Relaxed structures: Zr5C2N3

In Zr5C2N3, every N atom was replaced by O, P or As. Each began in the structure of Zr5C2N3, and the atoms and the lattice relaxed within its symmetry.

Zr5C2N3 (R-3m), relaxed in LDA (CP2K):
{"group": "R-3m", "cell": {"a": 3.233, "c": 39.55}, "sites": [["C", "6c", 0, 0, 0.2013], ["N", "3a", 0, 0, 0], ["N", "6c", 0, 0, 0.3986], ["Zr", "3b", 0, 0, 0.5], ["Zr", "6c", 0, 0, 0.0999], ["Zr", "6c", 0, 0, 0.301]]}

Zr5C2O3 (R-3m), unstable to distortion according to a learned potential, relaxed in LDA (CP2K):
{"group": "R-3m", "cell": {"a": 3.254, "c": 38.828}, "sites": [["C", "6c", 0, 0, 0.2022], ["O", "3a", 0, 0, 0], ["O", "6c", 0, 0, 0.3974], ["Zr", "3b", 0, 0, 0.5], ["Zr", "6c", 0, 0, 0.1002], ["Zr", "6c", 0, 0, 0.3021]]}

Zr5C2P3 (R-3m), relaxed in LDA (CP2K):
{"group": "R-3m", "cell": {"a": 3.475, "c": 44.239}, "sites": [["C", "6c", 0, 0, 0.1968], ["P", "3a", 0, 0, 0], ["P", "6c", 0, 0, 0.405], ["Zr", "3b", 0, 0, 0.5], ["Zr", "6c", 0, 0, 0.1102], ["Zr", "6c", 0, 0, 0.2985]]}

Zr5C2As3 (R-3m), relaxed in LDA (CP2K):
{"group": "R-3m", "cell": {"a": 3.508, "c": 46.007}, "sites": [["As", "3a", 0, 0, 0], ["As", "6c", 0, 0, 0.4067], ["C", "6c", 0, 0, 0.1958], ["Zr", "3b", 0, 0, 0.5], ["Zr", "6c", 0, 0, 0.1131], ["Zr", "6c", 0, 0, 0.2975]]}

Zr5C2O3 (R-3m), held on the lattice of Zr5C2N3, relaxed in PBEsol (VASP):
{"group": "R-3m", "cell": {"a": 3.257, "c": 39.853}, "sites": [["C", "6c", 0, 0, 0.2018], ["O", "3a", 0, 0, 0], ["O", "6c", 0, 0, 0.3982], ["Zr", "3b", 0, 0, 0.5], ["Zr", "6c", 0, 0, 0.1009], ["Zr", "6c", 0, 0, 0.3017]]}

Zr5C2O3 (R-3m), held on the lattice of Zr5C2N3, relaxed in LDA (CP2K):
{"group": "R-3m", "cell": {"a": 3.233, "c": 39.552}, "sites": [["C", "6c", 0, 0, 0.2019], ["O", "3a", 0, 0, 0], ["O", "6c", 0, 0, 0.398], ["Zr", "3b", 0, 0, 0.5], ["Zr", "6c", 0, 0, 0.1007], ["Zr", "6c", 0, 0, 0.3017]]}
